Relaxed structures: Mn7Ge

In Mn7Ge, every Ge atom was replaced by Si, Sn or Pb. Each began in the structure of Mn7Ge, and the atoms and the lattice relaxed within its symmetry.

Mn7Si (Fm-3m), spin-polarized, relaxed in PBEsol (GPAW) (doubtful):
{"group": "Fm-3m", "cell": {"a": 7.037}, "sites": [["Mn", "4a", 0, 0, 0], ["Mn", "24d", 0, 0.25, 0.25], ["Si", "4b", 0, 0, 0.5]]}

Mn7Sn (Fm-3m), spin-polarized, relaxed in PBEsol (GPAW) (doubtful):
{"group": "Fm-3m", "cell": {"a": 7.303}, "sites": [["Mn", "4a", 0, 0, 0], ["Mn", "24d", 0, 0.25, 0.25], ["Sn", "4b", 0, 0, 0.5]]}

Mn7Pb (Fm-3m), spin-polarized, relaxed in PBEsol (GPAW) (doubtful):
{"group": "Fm-3m", "cell": {"a": 7.384}, "sites": [["Mn", "4a", 0, 0, 0], ["Mn", "24d", 0, 0.25, 0.25], ["Pb", "4b", 0, 0, 0.5]]}

Mn7Pb (Fm-3m), held on the lattice of Mn7Ge, spin-polarized, relaxed in r2SCAN (VASP):
{"group": "Fm-3m", "cell": {"a": 7.861}, "sites": [["Mn", "4a", 0, 0, 0], ["Mn", "24d", 0, 0.25, 0.25], ["Pb", "4b", 0, 0, 0.5]]}

Mn7Pb (Fm-3m), held on the lattice of Mn7Ge, spin-polarized, relaxed in PBEsol (GPAW) (doubtful):
{"group": "Fm-3m", "cell": {"a": 7.104}, "sites": [["Mn", "4a", 0, 0, 0], ["Mn", "24d", 0, 0.25, 0.25], ["Pb", "4b", 0, 0, 0.5]]}
